Relaxed structures: SrGeV2O8

In SrGeV2O8, every Ge atom was replaced by Sn or Pb. Each began in the structure of SrGeV2O8, and the atoms and the lattice relaxed within its symmetry.

SrSnV2O8 (P-3m1), relaxed in PBEsol (VASP):
{"group": "P-3m1", "cell": {"a": 5.568, "c": 6.858}, "sites": [["O", "2d", "1/3", "2/3", 0.9952], ["O", "6i", 0.1614, 0.3228, 0.3079], ["Sn", "1b", 0, 0, 0.5], ["Sr", "1a", 0, 0, 0], ["V", "2d", "1/3", "2/3", 0.2342]]}

SrPbV2O8 (P-3), unstable to distortion according to a learned potential, relaxed in r2SCAN (our DFT code):
{"group": "P-3", "cell": {"a": 5.545, "c": 7.086}, "sites": [["O", "2d", "1/3", "2/3", 0.0011], ["O", "6g", 0.1055, 0.3267, 0.3003], ["Pb", "1b", 0, 0, 0.5], ["Sr", "1a", 0, 0, 0], ["V", "2d", "1/3", "2/3", 0.2311]]}

SrPbV2O8 (P-3), held on the lattice of SrGeV2O8, relaxed in r2SCAN (our DFT code):
{"group": "P-3", "cell": {"a": 5.258, "c": 6.795}, "sites": [["O", "2d", "1/3", "2/3", 0.9961], ["O", "6g", 0.0422, 0.3292, 0.3028], ["Pb", "1b", 0, 0, 0.5], ["Sr", "1a", 0, 0, 0], ["V", "2d", "1/3", "2/3", 0.235]]}

SrPbV2O8 (P-3), held on the lattice of SrGeV2O8, relaxed in PBEsol (VASP):
{"group": "P-3", "cell": {"a": 5.316, "c": 6.728}, "sites": [["O", "2d", "1/3", "2/3", 0.9885], ["O", "6g", 0.0501, 0.3287, 0.2994], ["Pb", "1b", 0, 0, 0.5], ["Sr", "1a", 0, 0, 0], ["V", "2d", "1/3", "2/3", 0.231]]}
